Cubic CsKO from first principles

The starting structure is that of K2O (Fm-3m), with half of the K replaced by Cs in one ordered arrangement.

Method
We optimised the atoms and lattice with plane-wave LDA in VASP, keeping the symmetry. We then ran the hybrid PBE0 (Quantum ESPRESSO) and r2SCAN (GPAW) on the result. For comparison we relaxed it with the machine-learned potential MACE-MPA-0.

Computing times, on virtual CPUs of a shared server
Method | k-points | One run
LDA (VASP) | 7×7×7 | not given
r2SCAN (GPAW) | 7×7×7 | 52 s on 2 CPUs
PBE0 (Quantum ESPRESSO) | 4×4×4 | not given
MACE-MPA-0 | n/a | under 1 s on 1 CPU
One run is the wall time to compute the 3-atom cell from scratch, at fixed geometry with those k-points, plus any analysis of its bands, orbitals and charges, which differs between methods.

Structure
The crystal is cubic (F-43m). Its primitive cell in POSCAR format:
CsKO
1.0
2.3312 -4.0378 0
4.6625 0 0
2.3312 -1.3459 3.8069
O K Cs
1 1 1
Direct
0 0 0
0.75 0.75 0.75
0.25 0.25 0.25

Properties
Property | Method and value
Band gap (eV) | LDA gives 1.79, PBE0 gives 3.88, r2SCAN gives 2.39
Formation energy (eV/atom) | LDA gives −1.253, MACE-MPA-0 gives −0.992
Volume per atom (Å³) | LDA gives 23.89, MACE-MPA-0 gives 27.21
Mean static permittivity | LDA gives 11.2
Harmonic-mean electron mass (m_e) | LDA gives 0.349, r2SCAN gives 0.381
Harmonic-mean hole mass (m_e) | LDA gives 2.01, r2SCAN gives 2.22
Mean electronic permittivity | LDA gives 4.07
Highest TO phonon at Γ (cm⁻¹) | LDA gives 193, MACE-MPA-0 gives 136

In LDA the gap is indirect; the valence edge is mainly O p; the conduction edge is mainly Cs s and K s.

Stability
At 0 K, LDA finds almost no stiffness against one strain.